Relaxed structures: LiTl3Ga3Bi

Shear strain was applied to LiTl3Ga3Bi between [110] and [001]. The strain is the decrease of the right angle between them, in hundredths of a radian. Indices refer to the conventional cell of the ordered crystal (P4mm). Only the atoms relaxed in the strained cells.

LiTl3Ga3Bi (P4mm), +1.2% shear strain between [110] and [001], relaxed in PBEsol (GPAW):
{"group": "Cm", "cell": {"a": 6.9, "b": 6.9, "c": 7.868, "beta": 90.69}, "sites": [["Bi", "2a", 0.4982, 0.5, 0.5603], ["Ga", "2a", 0.0009, 0.5, 0.9524], ["Ga", "4b", 0.2499, 0.2504, 0.7866], ["Li", "2a", 0.0011, 0, 0.97], ["Tl", "2a", 0.4981, 0, 0.5205], ["Tl", "4b", 0.251, 0.2504, 0.2117]]}

LiTl3Ga3Bi (P4mm), +2.4% shear strain between [110] and [001], relaxed in PBEsol (GPAW):
{"group": "Cm", "cell": {"a": 6.9, "b": 6.9, "c": 7.868, "beta": 91.38}, "sites": [["Bi", "2a", 0.0034, 0, 0.44], ["Ga", "2a", 0.4994, 0, 0.0473], ["Ga", "4b", 0.2505, 0.2481, 0.2135], ["Li", "2a", 0.4965, 0.5, 0.0301], ["Tl", "2a", 0.0043, 0.5, 0.4792], ["Tl", "4b", 0.2477, 0.2488, 0.7882]]}

LiTl3Ga3Bi (P4mm), +3.6% shear strain between [110] and [001], relaxed in PBEsol (GPAW):
{"group": "Cm", "cell": {"a": 6.901, "b": 6.9, "c": 7.869, "beta": 92.06}, "sites": [["Bi", "2a", 0.0051, 0, 0.4401], ["Ga", "2a", 0.499, 0, 0.0473], ["Ga", "4b", 0.2507, 0.2471, 0.2135], ["Li", "2a", 0.4946, 0.5, 0.03], ["Tl", "2a", 0.0065, 0.5, 0.4791], ["Tl", "4b", 0.2467, 0.2483, 0.7883]]}
